Crystal record: HgNi2O4 (Fd-3m)

The starting structure is that of CdMn2O4 (I41/amd), with Mn replaced by Ni, and Cd replaced by Hg.

Method
VASP relaxed the atoms and the lattice in PBE+U, with PBE PAW potentials (O, Ni_pv, Hg), a 520 eV cutoff, Gaussian smearing of 0.05 eV, U = 6.2 eV on Ni d and 5×5×5 k-points along the computed cell's own vectors. r2SCAN was run once at that geometry, with no U, from the same starting spins. The spins are collinear and spin–orbit coupling is left out, so no moment has an orbital part. An atom's moment is the part within a sphere round it, so the atoms' moments needn't add up to the cell's. In a test, such moments on V to Ni lay typically 0.2 to 0.4 μB from measured ordered moments. In a test, a search of spin orders like the one below ended with antiparallel spins for three in four known antiferromagnets, and with parallel ones for seven in eight ferromagnets.

Computing times, on virtual CPUs of a shared Intel Xeon server
Method | k-points | Work | Runs | Total CPU time
PBE+U (VASP) | 5×5×5 | 1 cell of 14 atoms, relaxed | 19 | 8.1 h
r2SCAN (VASP) | 5×5×5 | 1 cell of 14 atoms, fixed geometry | 1 | 22 min
A total includes any relaxation, mostly from another method's geometry, and further runs for band edges, spin states, other properties or references, whose cells and meshes can differ.

In a metal, r2SCAN tends to overstate moments. The PBE+U formation energy is against the pure elements, each relaxed by the same method but with no U on Ni. It includes the fitted corrections of Wang et al. (2021) that the Materials Project uses: −0.687 eV for each O and −2.541 eV for each Ni. In a test on known compounds, such values lay typically 0.05 eV per atom from measured enthalpies, and over 0.18 in one case of ten. It doesn't show whether the crystal is stable against other compounds.

Structure
The crystal is cubic (Fd-3m). Its 14-atom cell in extended XYZ format, in Å:
14
Lattice="-3.084 3.084 4.3614 3.084 -3.084 4.3614 3.084 3.084 -4.3614" pbc="T T T"
O 3.084 1.796 -0.911
O 1.796 3.084 0.911
O 1.288 0 5.272
O 3.084 1.288 3.092
O 3.084 -1.288 3.092
O 4.372 0 1.27
O 0 1.288 3.451
O 1.796 0 1.27
Ni 3.084 1.542 1.09
Ni 1.542 3.084 -1.09
Ni 1.542 0 3.271
Ni 0 1.542 5.452
Hg 0 3.084 2.181
Hg 0 0 0

Spin moments in μB, in the same order of atoms:
PBE+U: −0.21 −0.21 −0.21 −0.21 −0.21 −0.21 −0.21 −0.21 1.50 1.50 1.50 1.50 −0.05 −0.05
r2SCAN: −0.03 −0.03 −0.03 −0.03 −0.03 −0.03 −0.03 −0.03 1.05 1.05 1.05 1.05 0.01 0.01

Results
Property | Method and value
Net spin moment of the 14-atom cell | PBE+U gives 4.00 μB, r2SCAN gives 4.00 μB
Formation energy | PBE+U gives −0.848 eV/atom
Volume | PBE+U gives 11.85 Å³ per atom

In PBE+U the state given has parallel spins, and no gap or one of under 0.1 eV. Its spins started with sizes of 1 μB on Ni. The crystal was first relaxed from a start with parallel spins, and two other patterns of signs were then tried at that geometry. The first state is the one given. The nearest other had antiparallel spins that cancel, and lay 60 meV per atom of Ni above it. An order that wasn't tried may lie lower. The relaxation kept the symmetry of the atoms and their starting spins. Any distortions of under 0.02 Å were then averaged out. The crystal started in the space group I41/amd and ended in Fd-3m.